Relaxed structures: CuGaO2

Hydrostatic pressure was applied to CuGaO2. The atoms and the lattice relaxed at each pressure.

CuGaO2 (R-3m), relaxed in PBEsol+D3(BJ) (GPAW):
{"group": "R-3m", "cell": {"a": 2.97, "c": 17.23}, "sites": [["Cu", "3a", 0, 0, 0], ["Ga", "3b", 0, 0, 0.5], ["O", "6c", 0, 0, 0.1071]]}

CuGaO2 (R-3m), relaxed in vdW-DF-cx (SIESTA):
{"group": "R-3m", "cell": {"a": 2.996, "c": 17.299}, "sites": [["Cu", "3a", 0, 0, 0], ["Ga", "3b", 0, 0, 0.5], ["O", "6c", 0, 0, 0.1076]]}

CuGaO2 (R-3m), at 2.5 GPa, relaxed in PBEsol (VASP):
{"group": "R-3m", "cell": {"a": 2.954, "c": 17.109}, "sites": [["Cu", "3a", 0, 0, 0], ["Ga", "3b", 0, 0, 0.5], ["O", "6c", 0, 0, 0.1075]]}

CuGaO2 (R-3m), at 2.5 GPa, relaxed in vdW-DF-cx (SIESTA):
{"group": "R-3m", "cell": {"a": 2.974, "c": 17.261}, "sites": [["Cu", "3a", 0, 0, 0], ["Ga", "3b", 0, 0, 0.5], ["O", "6c", 0, 0, 0.1074]]}

CuGaO2 (R-3m), at 5 GPa, relaxed in PBEsol (VASP):
{"group": "R-3m", "cell": {"a": 2.936, "c": 17.078}, "sites": [["Cu", "3a", 0, 0, 0], ["Ga", "3b", 0, 0, 0.5], ["O", "6c", 0, 0, 0.1073]]}

CuGaO2 (R-3m), at 5 GPa, relaxed in vdW-DF-cx (SIESTA):
{"group": "R-3m", "cell": {"a": 2.953, "c": 17.234}, "sites": [["Cu", "3a", 0, 0, 0], ["Ga", "3b", 0, 0, 0.5], ["O", "6c", 0, 0, 0.1072]]}

CuGaO2 (R-3m), at 10 GPa, relaxed in PBEsol (VASP):
{"group": "R-3m", "cell": {"a": 2.902, "c": 17.022}, "sites": [["Cu", "3a", 0, 0, 0], ["Ga", "3b", 0, 0, 0.5], ["O", "6c", 0, 0, 0.107]]}

CuGaO2 (R-3m), at 10 GPa, relaxed in PBEsol+D3(BJ) (GPAW):
{"group": "R-3m", "cell": {"a": 2.903, "c": 17.129}, "sites": [["Cu", "3a", 0, 0, 0], ["Ga", "3b", 0, 0, 0.5], ["O", "6c", 0, 0, 0.1063]]}

CuGaO2 (R-3m), at 10 GPa, relaxed in vdW-DF-cx (SIESTA):
{"group": "R-3m", "cell": {"a": 2.917, "c": 17.164}, "sites": [["Cu", "3a", 0, 0, 0], ["Ga", "3b", 0, 0, 0.5], ["O", "6c", 0, 0, 0.1069]]}
